Relaxed structures: Zr3TiO6Se2

Hydrostatic pressure was applied to Zr3TiO6Se2. The atoms and the lattice relaxed at each pressure.

Zr3TiO6Se2 (Pm), unstable to distortion according to a learned potential, relaxed in PBE (VASP):
{"group": "Pm", "cell": {"a": 5.828, "b": 3.544, "c": 9.004, "beta": 92.19}, "sites": [["O", "1a", 0.1145, 0, 0.7435], ["O", "1a", 0.4079, 0, 0.1643], ["O", "1a", 0.561, 0, 0.7201], ["O", "1a", 0.7356, 0, 0.3523], ["O", "1b", 0.3536, 0.5, 0.9099], ["O", "1b", 0.6913, 0.5, 0.5597], ["Se", "1b", 0.1929, 0.5, 0.4556], ["Se", "1b", 0.8758, 0.5, 0.0546], ["Ti", "1b", 0.4185, 0.5, 0.7021], ["Zr", "1a", 0.1987, 0, 0.9791], ["Zr", "1a", 0.867, 0, 0.5807], ["Zr", "1b", 0.5833, 0.5, 0.2781]]}

Zr3TiO6Se2 (Pm), unstable to distortion according to a learned potential, relaxed in LDA (CP2K):
{"group": "Pm", "cell": {"a": 5.714, "b": 3.468, "c": 8.678, "beta": 92.28}, "sites": [["O", "1a", 0.1302, 0, 0.7415], ["O", "1a", 0.4051, 0, 0.1737], ["O", "1a", 0.5676, 0, 0.722], ["O", "1a", 0.7546, 0, 0.3474], ["O", "1b", 0.3547, 0.5, 0.9163], ["O", "1b", 0.6811, 0.5, 0.5486], ["Se", "1b", 0.1861, 0.5, 0.4528], ["Se", "1b", 0.8612, 0.5, 0.0443], ["Ti", "1b", 0.4151, 0.5, 0.7041], ["Zr", "1a", 0.1934, 0, 0.9843], ["Zr", "1a", 0.8673, 0, 0.5799], ["Zr", "1b", 0.5835, 0.5, 0.2851]]}

Zr3TiO6Se2 (Pm), at 3 GPa, relaxed in r2SCAN (VASP):
{"group": "Pm", "cell": {"a": 5.759, "b": 3.508, "c": 8.745, "beta": 92.25}, "sites": [["O", "1a", 0.1276, 0, 0.7419], ["O", "1a", 0.4026, 0, 0.1721], ["O", "1a", 0.5687, 0, 0.724], ["O", "1a", 0.7509, 0, 0.3475], ["O", "1b", 0.3521, 0.5, 0.9158], ["O", "1b", 0.6857, 0.5, 0.5517], ["Se", "1b", 0.1904, 0.5, 0.4535], ["Se", "1b", 0.8599, 0.5, 0.0427], ["Ti", "1b", 0.4181, 0.5, 0.7049], ["Zr", "1a", 0.1917, 0, 0.984], ["Zr", "1a", 0.8682, 0, 0.5796], ["Zr", "1b", 0.584, 0.5, 0.2823]]}

Zr3TiO6Se2 (Pm), at 3 GPa, relaxed in PBE (VASP):
{"group": "Pm", "cell": {"a": 5.786, "b": 3.513, "c": 8.831, "beta": 92.34}, "sites": [["O", "1a", 0.1236, 0, 0.7424], ["O", "1a", 0.4027, 0, 0.1721], ["O", "1a", 0.5674, 0, 0.7227], ["O", "1a", 0.7519, 0, 0.347], ["O", "1b", 0.3536, 0.5, 0.915], ["O", "1b", 0.6847, 0.5, 0.5506], ["Se", "1b", 0.1897, 0.5, 0.4536], ["Se", "1b", 0.8633, 0.5, 0.0462], ["Ti", "1b", 0.4167, 0.5, 0.7043], ["Zr", "1a", 0.1935, 0, 0.9839], ["Zr", "1a", 0.8682, 0, 0.5793], ["Zr", "1b", 0.5846, 0.5, 0.2829]]}

Zr3TiO6Se2 (Pm), at 3 GPa, relaxed in LDA (CP2K):
{"group": "Pm", "cell": {"a": 5.682, "b": 3.444, "c": 8.559, "beta": 92.28}, "sites": [["O", "1a", 0.1362, 0, 0.7412], ["O", "1a", 0.4013, 0, 0.1774], ["O", "1a", 0.5725, 0, 0.7253], ["O", "1a", 0.7623, 0, 0.3438], ["O", "1b", 0.3538, 0.5, 0.9204], ["O", "1b", 0.6795, 0.5, 0.5462], ["Se", "1b", 0.1861, 0.5, 0.4517], ["Se", "1b", 0.8511, 0.5, 0.0368], ["Ti", "1b", 0.4161, 0.5, 0.706], ["Zr", "1a", 0.188, 0, 0.9866], ["Zr", "1a", 0.8694, 0, 0.5793], ["Zr", "1b", 0.5835, 0.5, 0.2851]]}

Zr3TiO6Se2 (Pm), at 6 GPa, relaxed in r2SCAN (VASP):
{"group": "Pm", "cell": {"a": 5.73, "b": 3.485, "c": 8.621, "beta": 92.24}, "sites": [["O", "1a", 0.1331, 0, 0.7417], ["O", "1a", 0.3997, 0, 0.1762], ["O", "1a", 0.5725, 0, 0.7265], ["O", "1a", 0.7596, 0, 0.3438], ["O", "1b", 0.3512, 0.5, 0.9199], ["O", "1b", 0.6836, 0.5, 0.5486], ["Se", "1b", 0.1898, 0.5, 0.4524], ["Se", "1b", 0.851, 0.5, 0.0357], ["Ti", "1b", 0.4181, 0.5, 0.7066], ["Zr", "1a", 0.1869, 0, 0.9868], ["Zr", "1a", 0.8699, 0, 0.579], ["Zr", "1b", 0.5846, 0.5, 0.2828]]}

Zr3TiO6Se2 (Pm), at 6 GPa, relaxed in PBE (VASP):
{"group": "Pm", "cell": {"a": 5.753, "b": 3.488, "c": 8.691, "beta": 92.39}, "sites": [["O", "1a", 0.1305, 0, 0.7421], ["O", "1a", 0.3986, 0, 0.1768], ["O", "1a", 0.5725, 0, 0.7257], ["O", "1a", 0.7617, 0, 0.3428], ["O", "1b", 0.3523, 0.5, 0.9198], ["O", "1b", 0.6826, 0.5, 0.5471], ["Se", "1b", 0.1896, 0.5, 0.4526], ["Se", "1b", 0.852, 0.5, 0.0376], ["Ti", "1b", 0.4176, 0.5, 0.7067], ["Zr", "1a", 0.1874, 0, 0.9867], ["Zr", "1a", 0.8703, 0, 0.5784], ["Zr", "1b", 0.5849, 0.5, 0.2835]]}

Zr3TiO6Se2 (Pm), at 6 GPa, relaxed in LDA (CP2K):
{"group": "Pm", "cell": {"a": 5.661, "b": 3.425, "c": 8.43, "beta": 92.17}, "sites": [["O", "1a", 0.1405, 0, 0.7416], ["O", "1a", 0.3991, 0, 0.181], ["O", "1a", 0.5751, 0, 0.7279], ["O", "1a", 0.7699, 0, 0.3401], ["O", "1b", 0.3521, 0.5, 0.9249], ["O", "1b", 0.679, 0.5, 0.5446], ["Se", "1b", 0.1866, 0.5, 0.4507], ["Se", "1b", 0.842, 0.5, 0.0285], ["Ti", "1b", 0.4168, 0.5, 0.7079], ["Zr", "1a", 0.1829, 0, 0.9894], ["Zr", "1a", 0.8714, 0, 0.5791], ["Zr", "1b", 0.5847, 0.5, 0.2844]]}

Zr3TiO6Se2 (Pm), at 12 GPa, relaxed in r2SCAN (VASP):
{"group": "Pm", "cell": {"a": 5.705, "b": 3.455, "c": 8.328, "beta": 91.9}, "sites": [["O", "1a", 0.1414, 0, 0.7432], ["O", "1a", 0.3981, 0, 0.1834], ["O", "1a", 0.5752, 0, 0.7303], ["O", "1a", 0.7759, 0, 0.3359], ["O", "1b", 0.3459, 0.5, 0.9297], ["O", "1b", 0.683, 0.5, 0.5449], ["Se", "1b", 0.1902, 0.5, 0.4501], ["Se", "1b", 0.834, 0.5, 0.018], ["Ti", "1b", 0.4186, 0.5, 0.7103], ["Zr", "1a", 0.1764, 0, 0.9939], ["Zr", "1a", 0.8735, 0, 0.579], ["Zr", "1b", 0.5877, 0.5, 0.2812]]}

Zr3TiO6Se2 (Pm), at 12 GPa, relaxed in PBE (VASP):
{"group": "Pm", "cell": {"a": 5.717, "b": 3.454, "c": 8.395, "beta": 92.1}, "sites": [["O", "1a", 0.1398, 0, 0.7434], ["O", "1a", 0.3958, 0, 0.1846], ["O", "1a", 0.5766, 0, 0.7302], ["O", "1a", 0.7782, 0, 0.3346], ["O", "1b", 0.3472, 0.5, 0.9298], ["O", "1b", 0.6818, 0.5, 0.5434], ["Se", "1b", 0.1903, 0.5, 0.4504], ["Se", "1b", 0.8334, 0.5, 0.0194], ["Ti", "1b", 0.4186, 0.5, 0.7107], ["Zr", "1a", 0.1763, 0, 0.9936], ["Zr", "1a", 0.8742, 0, 0.578], ["Zr", "1b", 0.5878, 0.5, 0.2818]]}
